Relaxed structures: Sr2MnCu3As4

In Sr2MnCu3As4, one As atom in 16 (site 2 of 3) was replaced by Si, P or Sb. All runs used one cell of 40 atoms, in which the atoms and the lattice relaxed.

Sr2MnCu3As4 (P-4m2), spin-polarized, not the ground state, relaxed in PBEsol:
{"group": "P-4m2", "cell": {"a": 4.281, "c": 10.073}, "sites": [["As", "1c", 0.5, 0.5, 0.5], ["As", "1d", 0, 0, 0.5], ["As", "2g", 0, 0.5, 0.8657], ["Cu", "1b", 0.5, 0.5, 0], ["Cu", "2g", 0, 0.5, 0.6237], ["Mn", "1a", 0, 0, 0], ["Sr", "2g", 0, 0.5, 0.2568]]}

Si substituting for As (site 2 of 3) in Sr2MnCu3As4 (P-4m2), 1 in 16, spin-polarized, not the ground state, relaxed in PBEsol:
{"group": "I-4m2", "cell": {"a": 8.522, "c": 20.221}, "sites": [["As", "2b", 0, 0, 0.5], ["As", "4f", 0, 0.5, 0.002], ["As", "8g", 0.245, 0.245, 0], ["As", "8i", 0, 0.2499, 0.1834], ["As", "8i", 0, 0.2502, 0.6822], ["Cu", "8h", 0.2498, 0.2502, 0.75], ["Cu", "8i", 0, 0.2403, 0.0628], ["Cu", "8i", 0, 0.2513, 0.5609], ["Mn", "2c", 0, 0.5, 0.25], ["Mn", "2d", 0, 0.5, 0.75], ["Mn", "4e", 0, 0, 0.2508], ["Si", "2a", 0, 0, 0], ["Sr", "8i", 0, 0.2499, 0.3791], ["Sr", "8i", 0, 0.2507, 0.8776]]}

Si substituting for As (site 2 of 3) in Sr2MnCu3As4 (P-4m2), 1 in 16, spin-polarized, not the ground state, relaxed in r2SCAN:
{"group": "I-4m2", "cell": {"a": 8.646, "c": 20.539}, "sites": [["As", "2b", 0, 0, 0.5], ["As", "4f", 0, 0.5, 0.0019], ["As", "8g", 0.2438, 0.2438, 0], ["As", "8i", 0, 0.2498, 0.1816], ["As", "8i", 0, 0.2502, 0.6802], ["Cu", "8h", 0.2499, 0.2501, 0.25], ["Cu", "8i", 0, 0.2386, 0.0613], ["Cu", "8i", 0, 0.2513, 0.5589], ["Mn", "2c", 0, 0.5, 0.25], ["Mn", "2d", 0, 0.5, 0.75], ["Mn", "4e", 0, 0, 0.2509], ["Si", "2a", 0, 0, 0], ["Sr", "8i", 0, 0.25, 0.3811], ["Sr", "8i", 0, 0.2508, 0.879]]}

P substituting for As (site 2 of 3) in Sr2MnCu3As4 (P-4m2), 1 in 16, spin-polarized, not the ground state, relaxed in PBEsol:
{"group": "I-4m2", "cell": {"a": 8.551, "c": 20.086}, "sites": [["As", "2b", 0, 0, 0.5], ["As", "4f", 0, 0.5, 0.0006], ["As", "8g", 0.2496, 0.2496, 0.5], ["As", "8i", 0, 0.2496, 0.1822], ["As", "8i", 0, 0.2501, 0.6829], ["Cu", "8h", 0.2497, 0.2503, 0.25], ["Cu", "8i", 0, 0.2403, 0.0597], ["Cu", "8i", 0, 0.2502, 0.5619], ["Mn", "2c", 0, 0.5, 0.25], ["Mn", "2d", 0, 0.5, 0.75], ["Mn", "4e", 0, 0, 0.25], ["P", "2a", 0, 0, 0], ["Sr", "8i", 0, 0.2491, 0.8793], ["Sr", "8i", 0, 0.2514, 0.3788]]}

P substituting for As (site 2 of 3) in Sr2MnCu3As4 (P-4m2), 1 in 16, spin-polarized, not the ground state, relaxed in r2SCAN:
{"group": "I-4m2", "cell": {"a": 8.681, "c": 20.378}, "sites": [["As", "2b", 0, 0, 0.5], ["As", "4f", 0, 0.5, 0.0004], ["As", "8g", 0.2493, 0.2493, 0.5], ["As", "8i", 0, 0.2497, 0.1804], ["As", "8i", 0, 0.25, 0.681], ["Cu", "8h", 0.2497, 0.2503, 0.25], ["Cu", "8i", 0, 0.2399, 0.0576], ["Cu", "8i", 0, 0.2501, 0.56], ["Mn", "2c", 0, 0.5, 0.25], ["Mn", "2d", 0, 0.5, 0.75], ["Mn", "4e", 0, 0, 0.25], ["P", "2a", 0, 0, 0], ["Sr", "8i", 0, 0.2492, 0.8808], ["Sr", "8i", 0, 0.2514, 0.3804]]}

Sb substituting for As (site 2 of 3) in Sr2MnCu3As4 (P-4m2), 1 in 16, spin-polarized, not the ground state, relaxed in PBEsol:
{"group": "I-4m2", "cell": {"a": 8.584, "c": 20.283}, "sites": [["As", "2b", 0, 0, 0.5], ["As", "4f", 0, 0.5, 0.5009], ["As", "8g", 0.2485, 0.2485, 0.5], ["As", "8i", 0, 0.2496, 0.6831], ["As", "8i", 0, 0.2507, 0.1836], ["Cu", "8h", 0.2499, 0.2501, 0.25], ["Cu", "8i", 0, 0.2494, 0.5625], ["Cu", "8i", 0, 0.2606, 0.0647], ["Mn", "2c", 0, 0.5, 0.25], ["Mn", "2d", 0, 0.5, 0.75], ["Mn", "4e", 0, 0, 0.2498], ["Sb", "2a", 0, 0, 0], ["Sr", "8i", 0, 0.2483, 0.3777], ["Sr", "8i", 0, 0.2529, 0.8762]]}

Sb substituting for As (site 2 of 3) in Sr2MnCu3As4 (P-4m2), 1 in 16, spin-polarized, not the ground state, relaxed in r2SCAN:
{"group": "I-4m2", "cell": {"a": 8.726, "c": 20.529}, "sites": [["As", "2b", 0, 0, 0.5], ["As", "4f", 0, 0.5, 0.5006], ["As", "8g", 0.2495, 0.2495, 0.5], ["As", "8i", 0, 0.2498, 0.6812], ["As", "8i", 0, 0.2505, 0.1818], ["Cu", "8h", 0.2499, 0.2501, 0.25], ["Cu", "8i", 0, 0.2496, 0.56], ["Cu", "8i", 0, 0.2606, 0.0629], ["Mn", "2c", 0, 0.5, 0.25], ["Mn", "2d", 0, 0.5, 0.75], ["Mn", "4e", 0, 0, 0.2499], ["Sb", "2a", 0, 0, 0], ["Sr", "8i", 0, 0.2483, 0.3798], ["Sr", "8i", 0, 0.2534, 0.878]]}
